Relaxed structures from a DFT study of interstitial P in Nb2O5 (C2/c)

They can include metastable forms and reference structures, such as a clean host or a free molecule. Learned potentials proposed many of the starting structures, and made any amorphous part.

A periodic cell (Nb20O50P, charge +5), relaxed in r2SCAN:
71
Lattice="6.3972 -7.3394 0.0298 -7.8231 -2.4465 5.3619 -4.9713 -7.3394 -5.4214" pbc="T T T"
Nb -0.607 -13.408 -4.122
Nb -3.516 -6.125 -4.098
Nb -3.63 -11.028 -3.963
O -5.32 -6.894 -4.016
O -1.709 -15.028 -3.456
O -1.767 -10.181 -3.359
O 2.149 -11.909 -2.935
O -4.337 -9.455 -2.932
O -0.721 -12.544 -2.51
O -7.04 -10.041 -2.506
O -0.774 -7.624 -2.498
O -3.244 -11.896 -2.049
O 3.102 -9.325 -2.028
O -3.269 -6.961 -2.01
Nb -8.085 -8.506 -1.749
Nb -4.26 -13.478 -1.455
O -6.005 -12.67 -1.383
Nb 2.163 -10.947 -1.395
O 0.354 -10.253 -1.354
O 0.356 -5.338 -1.436
Nb -1.378 -11.032 -1.349
Nb -4.106 -8.577 -1.341
Nb -1.47 -6.077 -1.336
Nb 2.13 -5.887 -1.192
O -2.421 -14.335 -0.754
O -8.826 -11.791 -0.748
O -2.457 -9.422 -0.731
O -6.075 -8.096 -0.734
O 3.92 -6.908 -0.696
O -2.467 -4.488 -0.712
O 1.389 -7.649 -0.418
O -4.967 -14.998 -0.283
O -4.874 -10.21 -0.257
O -4.983 -5.155 -0.254
O 1.411 -2.737 -0.145
O -7.821 -14.312 0.194
O -1.402 -11.994 0.208
O -1.463 -7.024 0.207
O -1.437 -2.085 0.17
O -7.787 -9.27 0.338
O -3.967 -12.694 0.634
O -10.318 -10.137 0.621
O 2.378 -5.248 0.637
O -3.968 -7.654 0.699
O -3.969 -2.768 0.671
P -6.544 -8.486 0.765
Nb 1.299 -8.583 1.142
O -6.789 -11.695 1.298
Nb -4.955 -11.163 1.29
O -0.427 -9.339 1.256
O -6.774 -7.038 1.313
Nb -8.65 -6.089 1.316
Nb -4.793 -5.952 1.344
O -0.39 -4.451 1.31
Nb -2.104 -3.556 1.274
Nb -8.631 -11.103 1.364
Nb -2.195 -8.55 1.39
O -5.847 -9.178 1.939
O -9.571 -7.696 1.943
O -3.261 -10.097 2.006
O -3.146 -5.175 1.994
O 0.75 -7.089 2.401
O -5.807 -4.657 2.486
O -8.604 -5.144 2.847
O -2.14 -7.57 2.912
O -4.657 -6.939 3.373
O -4.705 -2.106 3.362
Nb -2.89 -10.873 3.993
O -1.093 -10.202 4.027
Nb -2.81 -5.987 4.047
Nb -5.78 -3.728 4.078

A periodic cell (Nb48O120P, charge +5), relaxed in r2SCAN:
169
Lattice="-12.7944 0 -0.0595 -3.5454 7.3394 -10.813 -3.5454 -7.3394 -10.813" pbc="T T T"
O -17.432 -0.382 -20.986
O -7.443 0.391 -20.277
O -10.252 -0.385 -19.65
O -12.755 0.318 -19.195
O -15.634 -0.304 -18.763
O -11.754 -2.096 -18.275
O -18.159 0.357 -18.288
Nb -12.777 1.293 -17.653
Nb -9.972 -1.177 -17.586
O -8.187 -0.436 -17.574
Nb -16.333 1.23 -17.588
O -14.566 1.991 -17.644
Nb -6.419 -1.178 -17.548
O -17.394 -2.07 -16.974
O -10.987 0.388 -16.971
O -17.37 2.79 -16.981
O -13.539 -0.285 -16.543
O -7.109 -2.725 -16.418
O -7.114 2.167 -16.431
O -9.917 2.784 -16.094
O -9.975 -2.147 -16.037
O -16.332 0.282 -16.039
O -12.488 -2.785 -15.552
O -12.478 2.083 -15.603
O -6.079 -0.356 -15.535
O -15.336 -2.026 -14.979
Nb -13.611 -1.272 -15.034
Nb -10.602 1.32 -15.003
O -15.255 2.909 -14.952
Nb -13.484 3.653 -14.983
O -8.892 -4.427 -14.875
Nb -10.646 -3.687 -14.88
Nb -7.081 -3.734 -14.894
Nb -17.124 -1.246 -14.903
Nb -7.106 1.211 -14.879
Nb -17.053 3.609 -14.93
O -8.892 0.453 -14.848
O -11.641 -0.355 -14.28
O -11.679 4.529 -14.286
O -5.32 -2.816 -14.206
O -5.291 2.071 -14.215
O -14.179 0.253 -13.808
O -14.177 5.19 -13.811
O -14.225 -4.569 -13.737
O -7.83 -2.132 -13.734
O -7.804 2.744 -13.736
O -17.027 -5.184 -13.402
O -17.077 -0.291 -13.36
O -10.66 2.157 -13.387
O -17.04 4.606 -13.402
O -10.598 -2.706 -13.294
O -6.776 -4.546 -12.855
O -13.178 2.803 -12.899
O -6.76 5.269 -12.864
O -13.216 -2.081 -12.846
O -6.809 0.367 -12.818
Nb -11.615 -1.149 -12.547
Nb -14.224 1.28 -12.288
O -15.989 1.999 -12.274
Nb -14.163 6.144 -12.259
Nb -11.355 -6.07 -12.192
Nb -7.793 -6.127 -12.245
O -9.571 -5.377 -12.203
Nb -4.959 -3.709 -12.201
O -15.987 -2.899 -12.196
Nb -7.641 -1.27 -12.163
Nb -4.99 1.289 -12.164
Nb -11.37 3.701 -12.212
Nb -7.787 3.76 -12.216
O -9.596 4.434 -12.227
Nb -4.932 6.189 -12.234
Nb -14.274 -3.731 -12.094
O -12.351 0.366 -11.599
O -12.393 5.239 -11.561
O -12.352 -4.474 -11.529
O -5.964 -2.064 -11.536
O -9.605 -0.768 -11.512
O -6 2.828 -11.524
O -8.369 -2.9 -11.09
O -14.876 -0.259 -11.088
O -8.522 2.175 -11.052
O -14.923 4.621 -11.085
O -8.511 7.012 -11.089
O -14.913 -5.22 -11.034
O -11.371 -7.053 -10.658
O -11.307 2.7 -10.675
O -4.986 -4.634 -10.639
O -4.975 0.303 -10.62
O -4.932 5.221 -10.648
O -11.341 -1.923 -10.461
O -7.499 -5.367 -10.171
O -13.848 -2.798 -10.183
O -13.909 2.1 -10.2
O -7.487 4.53 -10.154
O -7.473 -0.307 -10.097
P -10.105 -1.123 -10.031
Nb -14.927 -6.257 -9.464
Nb -5.679 -6.207 -9.483
O -10.298 -4.367 -9.53
Nb -12.137 -3.794 -9.468
Nb -8.441 -3.849 -9.534
O -3.895 -1.961 -9.476
Nb -14.91 -1.232 -9.545
O -10.339 0.313 -9.49
Nb -12.251 1.312 -9.526
Nb -8.314 1.373 -9.452
O -3.893 2.904 -9.478
Nb -14.943 3.72 -9.508
Nb -5.618 3.761 -9.523
O -10.294 5.336 -9.5
Nb -12.069 6.074 -9.499
Nb -8.52 6.08 -9.522
Nb -5.669 -1.204 -9.441
O -9.373 -1.836 -8.887
O -13.094 -0.331 -8.872
O -13.11 4.528 -8.861
O -13.101 -5.301 -8.833
O -6.76 -2.767 -8.832
O -6.665 2.134 -8.819
O -2.823 -4.632 -8.323
O -2.817 0.299 -8.336
O -9.313 2.686 -8.324
O -2.863 5.202 -8.309
O -5.735 -5.161 -7.984
O -12.087 -2.751 -7.966
O -12.078 2.18 -7.961
O -5.662 -0.249 -7.899
O -5.666 4.632 -7.928
O -8.261 -4.438 -7.488
O -14.59 -2.085 -7.499
O -14.588 2.819 -7.489
O -8.189 0.377 -7.434
Nb -6.375 -3.562 -6.863
O -10.98 -0.498 -6.879
Nb -2.808 -3.657 -6.788
O -4.603 -2.889 -6.815
Nb -12.83 -1.218 -6.824
Nb -2.81 1.271 -6.789
Nb -9.236 3.73 -6.795
Nb -12.82 3.753 -6.794
O -11.008 4.444 -6.795
Nb -6.361 1.293 -6.716
O -4.592 2.013 -6.736
Nb -9.208 -1.033 -6.611
O -7.42 -2.057 -6.178
O -13.805 0.366 -6.168
O -7.427 2.819 -6.108
O -9.915 -2.758 -5.758
O -3.525 -0.296 -5.652
O -9.949 2.187 -5.617
O -12.788 -2.164 -5.278
O -12.8 2.737 -5.277
O -6.395 0.284 -5.205
O -8.955 -0.347 -4.815
O -2.497 -2.823 -4.748
O -2.519 2.081 -4.732
Nb -13.49 1.177 -4.156
O -5.301 -2.022 -4.077
Nb -7.05 -1.293 -4.069
Nb -3.507 -1.273 -4.118
O -11.707 0.463 -4.122
Nb -9.969 1.288 -4.043
O -1.721 -0.366 -3.429
O -8.135 2.116 -3.418
O -4.256 0.272 -2.983
O -7.119 -0.284 -2.557
O -9.621 0.38 -2.062
O -12.407 -0.447 -1.441
O -2.429 0.358 -0.738

A periodic cell (Nb20O50P, charge +5), relaxed in r2SCAN:
71
Lattice="6.3972 -7.3394 0.0298 -7.8231 -2.4465 5.3619 -4.9713 -7.3394 -5.4214" pbc="T T T"
Nb -0.664 -13.58 -4.166
O -5.32 -6.946 -4.097
Nb -3.552 -6.121 -4.124
Nb -3.542 -11.149 -4.038
O -1.769 -15.067 -3.431
O -1.754 -9.939 -3.307
O 2.178 -12.078 -2.8
O -3.9 -9.296 -2.776
O -0.676 -12.572 -2.571
O -7.001 -10.008 -2.47
O -1.009 -7.879 -2.547
P -2.395 -8.725 -2.392
O -3.199 -11.856 -2.035
O 3.175 -9.442 -2.018
O -3.155 -7.294 -2.001
Nb -8.067 -8.469 -1.541
Nb -4.296 -13.394 -1.41
O -6.062 -12.685 -1.405
Nb -1.29 -11.249 -1.351
O -6.236 -7.608 -1.43
Nb 2.158 -6.137 -1.415
O 0.358 -5.381 -1.362
Nb 2.141 -11.002 -1.309
O 0.382 -10.285 -1.338
Nb -1.412 -5.982 -1.329
Nb -4.715 -8.508 -1.039
O -2.304 -9.402 -0.932
O -2.489 -14.301 -0.675
O -8.786 -11.872 -0.684
O 3.919 -7.011 -0.691
O -2.422 -4.53 -0.657
O -5 -14.961 -0.262
O -5.043 -10.194 -0.28
O 1.383 -7.644 -0.248
O -4.964 -5.181 -0.187
O 1.431 -2.71 -0.118
O -7.806 -14.439 0.152
O -7.703 -9.359 0.158
O -1.451 -7.071 0.167
O -1.405 -2.155 0.221
O -1.394 -12.01 0.272
O -10.328 -10.139 0.641
O -4.028 -7.744 0.606
O -3.932 -12.657 0.669
O 2.443 -5.25 0.692
O -3.924 -2.805 0.685
Nb -8.241 -10.956 0.943
O -6.676 -11.86 1.337
O -0.389 -9.389 1.304
Nb -2.098 -8.571 1.301
Nb 1.367 -8.608 1.281
Nb -4.829 -11.137 1.385
O -6.725 -6.92 1.367
Nb -8.505 -6.251 1.353
Nb -5.006 -6.033 1.428
O -0.351 -4.395 1.389
Nb -2.162 -3.658 1.428
O -3.175 -10.138 1.91
O -9.561 -7.799 2.008
O -3.16 -5.237 2.034
O -5.751 -9.549 2.42
O 0.721 -7.082 2.503
O -5.725 -4.606 2.538
O -2.089 -7.652 2.865
O -8.541 -5.217 2.864
O -4.63 -7.015 3.345
O -4.693 -2.124 3.375
Nb -2.859 -11.049 4.045
O -1.111 -10.201 4.023
Nb -2.831 -6.173 3.999
Nb -5.811 -3.648 4.131

A periodic cell (Nb20O50P, charge +5), relaxed in r2SCAN:
71
Lattice="6.3972 -7.3394 0.0298 -7.8231 -2.4465 5.3619 -4.9713 -7.3394 -5.4214" pbc="T T T"
Nb -0.695 -13.501 -4.07
Nb -3.512 -11 -4.096
O -5.303 -6.901 -4.106
Nb -3.529 -6.263 -3.954
O -1.716 -15.06 -3.388
O -1.683 -10.142 -3.439
O 2.151 -11.929 -2.976
O -4.217 -9.498 -2.909
O -7.163 -10.109 -2.596
O -0.683 -7.595 -2.555
O -0.65 -12.533 -2.519
O -3.138 -11.794 -2.146
O -3.213 -6.967 -2.068
O 3.164 -9.389 -1.983
O -9.798 -9.214 -1.909
O -6.26 -12.511 -1.579
Nb -7.499 -8.636 -1.461
P -3.849 -15.118 -1.404
Nb 2.184 -11.081 -1.367
Nb -1.264 -10.986 -1.401
Nb -1.317 -6.101 -1.393
O 0.452 -10.202 -1.322
Nb -4.034 -8.563 -1.34
O -5.85 -7.816 -1.276
Nb 2.155 -5.973 -1.25
O 0.393 -5.255 -1.295
Nb -4.544 -12.189 -0.99
O -2.543 -14.549 -0.765
O -8.886 -11.855 -0.765
O -2.361 -9.441 -0.705
O 3.934 -6.971 -0.677
O -2.419 -4.533 -0.723
O -4.934 -15.052 -0.347
O -4.846 -10.407 -0.319
O 1.377 -7.588 -0.268
O -4.981 -5.234 -0.326
O 1.35 -2.777 -0.293
O -1.525 -12.015 0.093
O -7.715 -9.557 0.095
O -7.808 -14.389 0.157
O -1.432 -7.055 0.156
O -1.407 -2.195 0.193
O -10.326 -10.128 0.643
O -3.938 -2.8 0.641
O -3.938 -7.787 0.671
O 2.473 -5.237 0.688
O -4.048 -12.654 0.771
Nb 1.528 -8.59 1.224
Nb -4.969 -6.209 1.229
O -6.685 -11.753 1.314
Nb -8.484 -11.047 1.255
O -6.775 -6.865 1.28
Nb -2.104 -3.827 1.254
O -0.271 -9.27 1.385
Nb -2.057 -8.609 1.358
Nb -8.54 -6.137 1.355
O -0.3 -4.442 1.399
Nb -5.018 -10.882 1.707
O -3.196 -5.294 1.881
O -3.127 -10.142 2.01
O -9.559 -7.695 1.958
O -5.76 -9.326 2.429
O -5.663 -4.582 2.375
O 0.739 -7.03 2.777
O -2.119 -7.62 2.893
O -8.516 -5.154 2.869
O -4.697 -6.931 3.327
Nb -2.926 -6.158 3.998
Nb -5.701 -3.807 3.999
Nb -2.766 -10.94 4.093
O -1.016 -10.212 4.074

A periodic cell (Nb48O120P, charge +5), relaxed in r2SCAN:
169
Lattice="-12.7944 0 -0.0595 -3.5454 7.3394 -10.813 -3.5454 -7.3394 -10.813" pbc="T T T"
O -17.407 -0.35 -20.993
O -7.41 0.452 -20.27
O -10.226 -0.376 -19.633
O -12.745 0.273 -19.161
O -15.612 -0.272 -18.771
O -11.719 -2.094 -18.27
O -18.139 0.385 -18.308
Nb -9.889 -1.188 -17.585
Nb -6.266 -1.137 -17.599
Nb -12.706 1.24 -17.623
Nb -16.259 1.276 -17.623
O -14.506 1.995 -17.588
O -8.095 -0.534 -17.521
O -17.342 -2.107 -16.969
O -17.335 2.825 -16.974
O -10.933 0.354 -16.939
O -7.019 -3.023 -16.47
O -13.468 -0.281 -16.457
O -7.12 2.03 -16.429
O -9.916 -2.198 -16.065
O -16.358 0.276 -16.093
O -9.905 2.713 -16.045
O -12.432 -2.807 -15.552
O -12.43 2.088 -15.559
O -6.091 -0.458 -15.514
O -8.837 -4.406 -14.879
Nb -10.668 -3.698 -14.883
O -15.248 -2.01 -14.91
Nb -17.01 -1.27 -14.917
Nb -13.465 -1.248 -14.92
O -8.858 0.439 -14.855
Nb -10.66 1.19 -14.878
O -15.233 2.881 -14.892
Nb -17.02 3.605 -14.91
Nb -13.463 3.618 -14.916
Nb -7.081 1.071 -14.792
Nb -7.194 -3.539 -14.451
O -11.648 4.53 -14.25
O -5.275 -2.807 -14.178
O -11.667 -0.363 -14.232
O -5.265 2.065 -14.224
O -14.203 -4.608 -13.783
O -14.189 0.286 -13.766
O -14.16 5.202 -13.799
O -7.883 -2.005 -13.692
O -7.779 2.713 -13.732
O -17.045 -5.158 -13.369
O -17.037 -0.276 -13.388
O -17.044 4.618 -13.388
O -10.639 -2.726 -13.338
O -10.641 2.167 -13.344
O -13.16 -2.084 -12.861
O -13.146 2.833 -12.882
O -6.797 -4.508 -12.793
O -6.772 0.369 -12.818
O -6.774 5.239 -12.83
Nb -14.161 1.302 -12.255
Nb -14.142 6.171 -12.256
Nb -11.337 -6.08 -12.221
O -9.554 -5.351 -12.198
Nb -14.189 -3.64 -12.249
O -15.952 -2.859 -12.191
Nb -11.396 -1.2 -12.188
Nb -4.913 1.27 -12.159
O -15.952 2.025 -12.222
Nb -11.335 3.722 -12.188
O -9.549 4.431 -12.189
Nb -7.816 -6.194 -12.141
Nb -4.916 -3.592 -12.113
O -9.593 -0.42 -12.145
Nb -7.804 3.612 -12.148
Nb -4.88 6.158 -12.143
Nb -7.835 -1.055 -11.976
O -12.365 5.271 -11.552
O -12.374 -4.505 -11.529
O -5.978 -2.076 -11.493
O -12.414 0.347 -11.534
O -5.981 2.79 -11.517
O -14.894 -5.159 -11.084
O -8.491 -2.746 -11.051
O -14.955 -0.231 -11.073
O -8.555 2.115 -11.056
O -14.901 4.639 -11.132
O -8.507 7.013 -11.039
O -11.342 -7.033 -10.667
O -11.353 2.72 -10.66
O -4.94 -4.609 -10.609
O -11.36 -2.163 -10.638
O -4.96 0.279 -10.623
O -4.948 5.154 -10.633
O -13.887 -2.774 -10.17
O -13.872 2.092 -10.195
O -7.465 -5.281 -10.149
O -7.499 -0.356 -10.112
O -7.472 4.502 -10.142
Nb -14.879 -6.152 -9.557
Nb -12.023 -3.798 -9.589
Nb -14.825 -1.23 -9.597
Nb -14.878 3.663 -9.604
Nb -5.653 -6.192 -9.479
O -10.265 -4.444 -9.475
Nb -8.432 -3.728 -9.504
Nb -5.607 -1.28 -9.463
O -10.322 0.444 -9.483
Nb -12.09 1.194 -9.51
O -3.852 2.917 -9.474
Nb -5.666 3.596 -9.458
O -10.277 5.348 -9.493
Nb -8.485 6.024 -9.461
Nb -12.056 6.099 -9.512
O -3.833 -1.946 -9.413
Nb -8.561 1.229 -9.445
O -13.068 -5.271 -8.863
O -6.754 2.08 -8.856
O -13.059 4.539 -8.852
O -6.682 -2.821 -8.84
O -13.101 -0.392 -8.791
O -9.215 -2.172 -8.367
O -2.766 -4.58 -8.308
O -9.262 2.745 -8.338
O -2.796 5.166 -8.288
O -12.112 -2.795 -7.965
O -2.835 0.259 -7.99
O -12.053 2.179 -7.971
O -5.66 4.617 -7.951
O -5.642 -5.203 -7.932
O -5.683 -0.308 -7.918
O -14.539 2.87 -7.593
O -8.169 -4.533 -7.459
O -8.223 0.357 -7.459
O -14.775 -1.905 -7.27
O -4.812 2.105 -6.98
Nb -6.344 -3.684 -6.787
O -4.58 -2.929 -6.757
Nb -12.486 -1.319 -6.841
Nb -9.109 -1.298 -6.786
Nb -6.496 1.166 -6.78
Nb -12.683 3.742 -6.841
Nb -9.16 3.706 -6.772
P -2.447 -0.473 -6.734
O -10.883 -0.399 -6.739
O -10.951 4.476 -6.731
Nb -2.889 -3.866 -6.646
Nb -3.147 2.579 -6.356
O -13.925 0.117 -6.185
O -7.375 -2.09 -6.132
O -7.45 2.774 -6.111
O -9.953 -2.748 -5.67
O -3.514 -0.442 -5.674
O -9.966 2.169 -5.64
O -12.934 2.65 -5.366
O -12.719 -2.207 -5.265
O -6.333 0.279 -5.207
O -2.522 -2.845 -4.692
O -8.864 -0.36 -4.734
O -2.649 2.02 -4.622
O -5.297 -1.999 -4.083
Nb -7.118 -1.252 -4.056
O -11.745 0.469 -4.118
Nb -13.514 1.191 -4.066
Nb -9.936 1.175 -4.123
Nb -3.537 -1.416 -3.843
O -1.734 -0.363 -3.392
O -8.131 2.086 -3.431
O -4.248 0.283 -2.94
O -7.069 -0.297 -2.509
O -9.596 0.392 -2.067
O -12.386 -0.419 -1.399
O -2.422 0.352 -0.71

A periodic cell (Nb20O50P, charge +5), relaxed in r2SCAN:
71
Lattice="6.3972 -7.3394 0.0298 -7.8231 -2.4465 5.3619 -4.9713 -7.3394 -5.4214" pbc="T T T"
P -4.565 -8.584 -4.734
O -2.957 -7.801 -4.636
Nb -0.644 -13.539 -4.072
O -5.201 -7.126 -4.138
Nb -3.481 -11.274 -3.983
Nb -3.403 -5.89 -3.997
O -1.709 -15.033 -3.411
O -1.779 -10.153 -3.393
O -4.396 -9.25 -3.214
O 1.984 -11.979 -2.889
O -0.728 -12.511 -2.579
O -7.116 -10.051 -2.533
O -0.755 -7.593 -2.547
O -3.281 -11.777 -2.048
O 3.173 -9.472 -2
O -3.239 -6.939 -1.974
Nb -4.246 -13.439 -1.394
O -6.033 -12.693 -1.368
Nb -1.382 -10.907 -1.405
Nb -7.819 -8.506 -1.392
Nb -4.22 -8.463 -1.374
O -6.014 -7.809 -1.353
Nb 2.165 -6.121 -1.423
O 0.417 -5.334 -1.356
Nb 2.111 -11.053 -1.259
O 0.393 -10.2 -1.332
Nb -1.358 -6.05 -1.33
O -2.436 -14.278 -0.752
O -8.948 -11.919 -0.724
O -2.444 -9.41 -0.744
O 3.97 -7.014 -0.698
O -2.373 -4.473 -0.718
O -4.954 -14.962 -0.269
O -4.957 -10.098 -0.331
O 1.436 -7.629 -0.259
O -4.926 -5.172 -0.178
O 1.259 -2.57 0.028
O -7.76 -14.473 0.138
O -1.388 -11.916 0.145
O -8.084 -9.518 0.127
O -1.372 -7.04 0.203
O -1.089 -1.914 0.343
O -3.933 -7.736 0.617
O 2.505 -5.306 0.639
O -3.817 -2.742 0.612
O -3.924 -12.585 0.668
Nb -4.995 -11.05 1.213
Nb -8.448 -6.05 1.24
O -6.783 -11.777 1.273
Nb -8.539 -11.072 1.314
Nb -2.06 -8.577 1.304
Nb 1.456 -8.559 1.301
O -6.729 -6.934 1.253
Nb -4.958 -6.249 1.349
O -0.33 -4.426 1.348
O -0.312 -9.347 1.388
Nb -2.154 -3.724 1.37
O -9.513 -7.674 1.937
O -3.086 -10.166 2.025
O -3.148 -5.229 2.015
O -5.638 -9.529 2.39
O 0.757 -7.002 2.446
O -5.745 -4.64 2.418
O -2.117 -7.618 2.857
O -8.463 -5.194 2.855
O -4.636 -6.985 3.323
O -4.67 -2.075 3.299
Nb -3.023 -11.017 3.851
Nb -5.546 -3.654 3.901
Nb -2.81 -6.123 4.032
O -7.445 -3.078 4.392

A periodic cell (Nb20O50P, charge +5), relaxed in HSE06:
71
Lattice="6.3972 -7.3394 0.0298 -7.8231 -2.4465 5.3619 -4.9713 -7.3394 -5.4214" pbc="T T T"
O 1.054 -14.101 -4.085
Nb -3.529 -6.153 -4.058
Nb -0.75 -13.556 -4.048
Nb -3.574 -11.1 -4
O -1.709 -15.046 -3.454
O -1.691 -10.213 -3.342
O 2.176 -11.97 -2.837
O -4.238 -9.51 -2.766
O -7.02 -10.03 -2.608
O -0.782 -7.648 -2.526
O -0.579 -12.804 -2.224
O -3.206 -11.88 -2.035
O 3.135 -9.476 -2.019
O -3.263 -7.009 -2.016
Nb -1.491 -10.761 -1.452
Nb -7.959 -8.791 -1.472
Nb -4.27 -13.384 -1.368
Nb 2.158 -10.961 -1.369
O 0.316 -10.328 -1.36
O 0.319 -5.44 -1.354
O -6.029 -12.769 -1.349
Nb -4.299 -8.475 -1.333
O -6.149 -7.595 -1.291
Nb -1.471 -6.121 -1.318
Nb 2.078 -6.105 -1.282
O -1.998 -14.249 -0.785
O -8.868 -11.918 -0.721
P -6.81 -6.115 -0.701
O -2.478 -9.413 -0.639
O 3.951 -6.974 -0.598
O -2.579 -4.607 -0.648
O -5.313 -5.434 -0.342
O -4.699 -14.913 -0.129
O -1.274 -12.134 -0.073
O -4.99 -9.964 -0.119
O 1.414 -7.615 -0.126
O 1.441 -2.733 -0.064
O -7.865 -9.539 0.128
O -1.511 -2.195 0.091
O -7.878 -14.382 0.189
O -1.477 -7.069 0.178
O -3.856 -12.52 0.662
O -10.353 -10.142 0.683
O -3.961 -7.637 0.705
O -4.03 -2.831 0.674
O 2.451 -5.238 0.762
O -6.793 -6.679 0.94
Nb -2.13 -3.626 1.229
O -6.757 -11.659 1.314
Nb -8.559 -11.013 1.319
Nb 1.382 -8.618 1.345
O -0.393 -4.371 1.332
Nb -5.002 -10.98 1.354
O -0.401 -9.236 1.378
Nb -2.169 -8.562 1.409
Nb -8.706 -6.12 1.403
Nb -4.803 -6.125 1.506
O -9.55 -7.678 2.041
O -3.215 -5.194 1.955
O -3.177 -10.113 2.057
O -5.669 -9.525 2.589
O 0.796 -7.092 2.621
O -5.73 -4.629 2.56
O -8.523 -5.15 2.847
O -2.214 -7.573 2.891
O -4.752 -6.984 3.308
O -4.683 -2.133 3.396
Nb -2.883 -10.895 4.011
O -1.102 -10.313 4.106
Nb -2.854 -6.089 4.126
Nb -5.751 -3.739 4.103

A periodic cell (Nb20O50P, charge +4, net moment 1 μB), relaxed in HSE06:
71
Lattice="6.3972 -7.3394 0.0298 -7.8231 -2.4465 5.3619 -4.9713 -7.3394 -5.4214" pbc="T T T"
P -4.568 -8.568 -4.688
O -2.968 -7.761 -4.58
Nb -0.689 -13.528 -4.069
O -5.233 -7.068 -4.11
Nb -3.502 -11.25 -3.925
Nb -3.432 -5.872 -3.936
O -1.734 -14.988 -3.388
O -1.775 -10.127 -3.358
O -4.389 -9.204 -3.144
O 2.015 -11.978 -2.81
O -0.752 -12.495 -2.633
O -7.174 -10.027 -2.559
O -0.811 -7.557 -2.584
O -3.299 -11.796 -2.046
O 3.131 -9.475 -2.012
O -3.281 -6.942 -1.95
O -6.064 -12.796 -1.353
Nb -1.408 -10.896 -1.402
Nb -7.862 -8.501 -1.367
Nb 2.154 -6.083 -1.401
Nb -4.268 -13.443 -1.341
Nb 2.159 -10.926 -1.283
O 0.368 -10.279 -1.32
Nb -4.244 -8.427 -1.318
O -6.053 -7.884 -1.319
Nb -1.403 -6.035 -1.311
O 0.372 -5.41 -1.334
O -2.469 -9.413 -0.752
O -2.458 -14.302 -0.725
O -8.946 -11.918 -0.691
O 3.922 -6.985 -0.685
O -2.389 -4.469 -0.694
O -4.954 -10.066 -0.255
O -4.943 -14.927 -0.165
O 1.44 -7.585 -0.154
O -4.898 -5.09 -0.1
O -7.826 -14.476 0.086
O -1.466 -11.92 0.081
O -8.112 -9.521 0.097
O 1.268 -2.538 0.117
O -1.454 -7.047 0.151
O -1.085 -1.907 0.397
O -3.983 -7.664 0.603
O -3.838 -2.692 0.628
O -3.954 -12.539 0.651
O 2.454 -5.247 0.679
O -6.79 -11.649 1.32
Nb -8.537 -11.057 1.347
Nb -4.95 -11.001 1.257
Nb -2.124 -8.582 1.306
Nb 1.439 -8.531 1.336
O -6.746 -6.754 1.281
Nb -4.948 -6.141 1.336
Nb -8.489 -6.022 1.256
O -0.354 -9.227 1.38
O -0.341 -4.339 1.395
Nb -2.169 -3.662 1.373
O -3.202 -10.09 1.931
O -9.555 -7.622 1.965
O -3.151 -5.166 2.036
O -5.673 -9.506 2.485
O -5.716 -4.596 2.528
O 0.757 -7.016 2.553
O -2.195 -7.595 2.803
O -8.518 -5.087 2.769
O -4.672 -6.979 3.337
O -4.692 -2.083 3.321
Nb -2.953 -10.919 3.914
Nb -2.851 -6.14 4.017
Nb -5.516 -3.639 3.979
O -7.421 -3.082 4.471

A periodic cell (Nb20O50P, charge +3), relaxed in HSE06:
71
Lattice="6.3972 -7.3394 0.0298 -7.8231 -2.4465 5.3619 -4.9713 -7.3394 -5.4214" pbc="T T T"
O -2.902 -7.765 -4.55
P -4.291 -8.71 -4.426
Nb -0.688 -13.489 -4.034
O -5.303 -6.603 -3.896
Nb -3.514 -5.823 -3.889
Nb -3.456 -11.336 -3.838
O -1.705 -15.022 -3.37
O -1.707 -10.174 -3.351
O -4.128 -9.383 -2.927
O 2.137 -11.796 -2.799
O -0.809 -12.461 -2.569
O -7.134 -10.041 -2.616
O -0.789 -7.61 -2.595
O -3.283 -11.847 -1.984
O 3.156 -9.419 -2.007
O -3.277 -6.953 -1.962
O -6.06 -12.798 -1.362
Nb -7.827 -8.53 -1.376
Nb 2.193 -6.115 -1.398
Nb -4.295 -13.477 -1.304
Nb -1.363 -10.921 -1.346
O 0.398 -10.266 -1.271
O -6.007 -7.942 -1.323
Nb -1.384 -6.081 -1.331
O 0.397 -5.463 -1.342
Nb 2.2 -10.866 -1.208
Nb -4.186 -8.422 -1.188
O -2.433 -14.353 -0.713
O -8.941 -11.903 -0.715
O -2.425 -9.432 -0.68
O 3.98 -6.995 -0.665
O -2.441 -4.577 -0.692
O -4.942 -14.961 -0.17
O -4.917 -10.089 -0.2
O 1.487 -7.624 -0.157
O -4.933 -5.158 -0.159
O -1.536 -2.257 0.029
O -7.891 -14.397 0.098
O -1.441 -11.959 0.113
O -8.039 -9.56 0.085
O -1.431 -7.081 0.144
O 1.371 -2.607 0.158
O -3.945 -12.583 0.654
O -3.939 -7.69 0.659
O 2.43 -5.287 0.666
O -3.948 -2.784 0.692
O -6.75 -11.689 1.325
Nb -8.506 -11.103 1.331
Nb -4.92 -11.046 1.294
O -6.728 -6.811 1.294
Nb -8.484 -6.114 1.264
Nb -4.951 -6.132 1.318
Nb -2.148 -3.717 1.343
O -0.311 -9.226 1.399
Nb -2.079 -8.611 1.355
Nb 1.478 -8.528 1.361
O -0.312 -4.346 1.398
O -3.144 -10.126 1.975
O -9.538 -7.666 1.987
O -3.17 -5.216 2.003
O -5.642 -9.523 2.479
O -5.686 -4.627 2.485
O 0.77 -7.018 2.564
O -8.554 -5.153 2.745
O -2.176 -7.597 2.826
O -4.667 -6.999 3.347
O -4.671 -2.103 3.337
Nb -5.577 -3.631 3.924
Nb -2.88 -10.972 3.975
Nb -2.883 -6.115 4.018
O -7.439 -3.091 4.031
